Relaxed structures: BiI

In BiI, every I atom was replaced by Cl or Br. Each began in the structure of BiI, and the atoms and the lattice relaxed within its symmetry.

BiI (C2/m), relaxed in LDA (SIESTA):
{"group": "C2/m", "cell": {"a": 14.265, "b": 4.363, "c": 10.339, "beta": 109.09}, "sites": [["Bi", "4i", 0.1735, 0, 0.984], ["Bi", "4i", 0.1998, 0, 0.2895], ["I", "4i", 0.0367, 0.5, 0.223], ["I", "4i", 0.1363, 0, 0.6151]]}

BiCl (C2/m), relaxed in r2SCAN+D3(BJ) (our DFT code):
{"group": "C2/m", "cell": {"a": 12.79, "b": 4.167, "c": 9.995, "beta": 109.36}, "sites": [["Bi", "4i", 0.1642, 0, 0.9924], ["Bi", "4i", 0.2211, 0, 0.3137], ["Cl", "4i", 0.0684, 0.5, 0.2655], ["Cl", "4i", 0.1278, 0, 0.6342]]}

BiCl (C2/m), relaxed in rVV10 (our DFT code):
{"group": "C2/m", "cell": {"a": 12.631, "b": 4.248, "c": 10.069, "beta": 109.67}, "sites": [["Bi", "4i", 0.1605, 0, 0.9878], ["Bi", "4i", 0.2155, 0, 0.3125], ["Cl", "4i", 0.0591, 0.5, 0.2651], ["Cl", "4i", 0.1291, 0, 0.6313]]}

BiBr (C2/m), relaxed in r2SCAN+D3(BJ) (our DFT code):
{"group": "C2/m", "cell": {"a": 13.715, "b": 4.239, "c": 10.215, "beta": 109.19}, "sites": [["Bi", "4i", 0.1704, 0, 0.9918], ["Bi", "4i", 0.2164, 0, 0.3049], ["Br", "4i", 0.0615, 0.5, 0.2495], ["Br", "4i", 0.129, 0, 0.6274]]}

BiBr (C2/m), relaxed in rVV10 (our DFT code):
{"group": "C2/m", "cell": {"a": 13.529, "b": 4.328, "c": 10.293, "beta": 109.45}, "sites": [["Bi", "4i", 0.167, 0, 0.9868], ["Bi", "4i", 0.2091, 0, 0.3024], ["Br", "4i", 0.05, 0.5, 0.2462], ["Br", "4i", 0.1313, 0, 0.6227]]}

BiBr (C2/m), relaxed in LDA (SIESTA):
{"group": "C2/m", "cell": {"a": 13.112, "b": 4.235, "c": 9.94, "beta": 109.34}, "sites": [["Bi", "4i", 0.1656, 0, 0.9865], ["Bi", "4i", 0.2115, 0, 0.308], ["Br", "4i", 0.0502, 0.5, 0.2515], ["Br", "4i", 0.1271, 0, 0.6249]]}

BiBr (C2/m), held on the lattice of BiI, relaxed in r2SCAN+D3(BJ) (our DFT code):
{"group": "C2/m", "cell": {"a": 14.852, "b": 4.371, "c": 10.632, "beta": 108.48}, "sites": [["Bi", "4i", 0.1767, 0, 0.9863], ["Bi", "4i", 0.2004, 0, 0.2827], ["Br", "4i", 0.0605, 0.5, 0.2184], ["Br", "4i", 0.1595, 0, 0.6343]]}

BiBr (C2/m), held on the lattice of BiI, relaxed in rVV10 (our DFT code):
{"group": "C2/m", "cell": {"a": 14.703, "b": 4.459, "c": 10.665, "beta": 109.34}, "sites": [["Bi", "4i", 0.1735, 0, 0.9779], ["Bi", "4i", 0.1863, 0, 0.2762], ["Br", "4i", 0.0418, 0.5, 0.2073], ["Br", "4i", 0.1699, 0, 0.6288]]}
